Orthorhombic TaZr3Si3Ge from first principles

TaZr3Si3Ge was built from TaTi3Si3Ge (Pm; itself made from TiSi by substitution) by replacing Ti by Zr.

GPAW relaxed the cell in PBEsol, with GPAW's PBE PAW data sets, plane waves to 550 eV, Gaussian smearing of 0.1 eV. A copy was also relaxed with the machine-learned potential PET-MAD-S 1.6.

Computing times, on virtual CPUs of a shared server
Method | k-points | One run
PBEsol (GPAW) | 8×10×5 | 3.5 min on 8 CPUs
PET-MAD-S 1.6 | n/a | under 1 s on 1 CPU
One run is the wall time to compute the 8-atom cell from scratch, at fixed geometry with those k-points, plus any analysis of its bands, orbitals and charges, which differs between methods.

A machine-learned potential finds that this structure, once disturbed, distorts and gains at least 285 meV per atom. The density of states is a broadened average over interpolated bands, and can be 20% or more from the value at the Fermi level itself.

data_TaZr3Si3Ge
_symmetry_space_group_name_H-M 'Pmm2'
_symmetry_Int_Tables_number 25
_cell_length_a 3.817
_cell_length_b 4.769
_cell_length_c 7.588
_cell_angle_alpha 90
_cell_angle_beta 90
_cell_angle_gamma 90
loop_
_atom_site_label
_atom_site_fract_x
_atom_site_fract_y
_atom_site_fract_z
Si1 0 0 0.7575
Si2 0 0 0.2432
Si3 0.5 0.5 0.2474
Zr1 0 0.5 0.4952
Zr2 0.5 0 0.4987
Zr3 0 0.5 0.0043
Ge1 0.5 0.5 0.7524
Ta1 0.5 0 0.0014

Property | PBEsol | PET-MAD-S 1.6
Formation energy (eV/atom) | −0.542 | −0.449
Volume per atom (Å³) | 17.26 | 17.86
Density of states at E_F (states/eV per atom) | 0.49 | n/a

It has no band gap in PBEsol, and the states at the Fermi level are mainly Zr d and Ta d.

At 0 K, PET-MAD-S 1.6 finds it unstable, with imaginary vibration at the zone centre (down to 127i cm⁻¹).